Relaxed structures: Mo2Cr

Films of Mo2Cr with (110) faces were cut to different thicknesses. Each has the bulk's composition, and bare surfaces. The in-plane lattice was held at the bulk's, and all atoms relaxed.

Mo2Cr (I4/mmm), relaxed in PBE (GPAW):
{"group": "I4/mmm", "cell": {"a": 3.07, "c": 9.194}, "sites": [["Cr", "2a", 0, 0, 0], ["Mo", "4e", 0, 0, 0.3374]]}

Mo2Cr (I4/mmm), relaxed in PBEsol (SIESTA):
{"group": "I4/mmm", "cell": {"a": 3.043, "c": 9.119}, "sites": [["Cr", "2a", 0, 0, 0], ["Mo", "4e", 0, 0, 0.3378]]}

The (110) surface of Mo2Cr (I4/mmm), 4.3 Å film, relaxed in PBE (GPAW) (doubtful):
6
Lattice="4.341 0 0 -2.1705 4.5969 0 0 0 15.1724" pbc="T T F"
Mo 0 1.496 6.58
Mo 2.171 3.101 6.58
Cr 2.171 0 6.694
Cr 0 0 8.478
Mo 2.171 1.496 8.593
Mo 0 3.101 8.593

The (110) surface of Mo2Cr (I4/mmm), 4.3 Å film, relaxed in PBEsol (SIESTA) (doubtful):
6
Lattice="4.3032 0 0 -2.1516 4.5592 0 0 0 15.1724" pbc="T T F"
Mo 0 1.483 6.584
Mo 2.152 3.076 6.584
Cr 2.152 0 6.7
Cr 0 0 8.472
Mo 2.152 1.483 8.589
Mo 0 3.076 8.589

The (110) surface of Mo2Cr (I4/mmm), 6.5 Å film, relaxed in PBE (GPAW) (doubtful):
9
Lattice="4.341 0 0 -2.1705 4.5969 0 0 0 17.3448" pbc="T T F"
Mo 0 1.472 6.541
Mo 2.171 3.125 6.541
Cr 2.171 0 6.681
Cr 0 0 8.672
Mo 2.171 1.509 8.672
Mo 0 3.087 8.672
Cr 2.171 0 10.663
Mo 0 1.472 10.804
Mo 2.171 3.125 10.804

The (110) surface of Mo2Cr (I4/mmm), 6.5 Å film, relaxed in PBEsol (SIESTA) (doubtful):
9
Lattice="4.3032 0 0 -2.1516 4.5592 0 0 0 17.3448" pbc="T T F"
Mo 0 1.459 6.557
Mo 2.152 3.1 6.557
Cr 2.152 0 6.701
Cr 0 0 8.672
Mo 2.152 1.495 8.672
Mo 0 3.064 8.672
Cr 2.152 0 10.644
Mo 0 1.459 10.788
Mo 2.152 3.1 10.788

The (110) surface of Mo2Cr (I4/mmm), 8.7 Å film, relaxed in PBE (GPAW) (doubtful):
12
Lattice="4.341 0 0 -2.1705 4.5969 0 0 0 19.5172" pbc="T T F"
Mo 0 1.483 6.536
Mo 2.171 3.114 6.536
Cr 2.171 0 6.691
Cr 0 0 8.668
Mo 2.171 1.503 8.663
Mo 0 3.094 8.663
Cr 2.171 0 10.849
Mo 0 1.503 10.854
Mo 2.171 3.094 10.854
Cr 0 0 12.826
Mo 2.171 1.483 12.981
Mo 0 3.114 12.981

The (110) surface of Mo2Cr (I4/mmm), 8.7 Å film, relaxed in PBEsol (SIESTA) (doubtful):
12
Lattice="4.3032 0 0 -2.1516 4.5592 0 0 0 19.5172" pbc="T T F"
Mo 0 1.469 6.563
Mo 2.152 3.09 6.563
Cr 2.152 0 6.72
Cr 0 0 8.679
Mo 2.152 1.489 8.674
Mo 0 3.071 8.674
Cr 2.152 0 10.838
Mo 0 1.489 10.843
Mo 2.152 3.071 10.843
Cr 0 0 12.797
Mo 2.152 1.469 12.954
Mo 0 3.09 12.954

The (110) surface of Mo2Cr (I4/mmm), 10.9 Å film, relaxed in PBE (GPAW) (doubtful):
15
Lattice="4.341 0 0 -2.1705 4.5969 0 0 0 21.6896" pbc="T T F"
Mo 0 1.487 6.553
Mo 2.171 3.11 6.553
Cr 2.171 0 6.707
Cr 0 0 8.669
Mo 2.171 1.502 8.66
Mo 0 3.095 8.66
Cr 2.171 0 10.845
Mo 0 1.498 10.845
Mo 2.171 3.099 10.845
Cr 0 0 13.02
Mo 2.171 1.502 13.029
Mo 0 3.095 13.029
Cr 2.171 0 14.982
Mo 0 1.487 15.136
Mo 2.171 3.11 15.136

The (110) surface of Mo2Cr (I4/mmm), 10.9 Å film, relaxed in PBEsol (SIESTA) (doubtful):
15
Lattice="4.3032 0 0 -2.1516 4.5592 0 0 0 21.6896" pbc="T T F"
Mo 0 1.473 6.589
Mo 2.152 3.087 6.589
Cr 2.152 0 6.743
Cr 0 0 8.689
Mo 2.152 1.487 8.68
Mo 0 3.072 8.68
Cr 2.152 0 10.845
Mo 0 1.483 10.845
Mo 2.152 3.076 10.845
Cr 0 0 13
Mo 2.152 1.487 13.009
Mo 0 3.072 13.009
Cr 2.152 0 14.946
Mo 0 1.473 15.101
Mo 2.152 3.087 15.101
